Relaxed structures: ZnSnO3

The crystal structure of ZnSnO3 was changed from R3c to R-3 or Pnma. The composition was held, and the atoms and the lattice relaxed within each structure's symmetry.

ZnSnO3 (Pnma), unstable to distortion according to a learned potential, relaxed in PBE (VASP):
{"group": "Pnma", "cell": {"a": 5.389, "b": 7.941, "c": 5.379}, "sites": [["O", "4c", 0.0942, 0.25, 0.6258], ["O", "8d", 0.1724, 0.0701, 0.168], ["Sn", "4b", 0, 0, 0.5], ["Zn", "4c", 0.0274, 0.75, 0.0087]]}
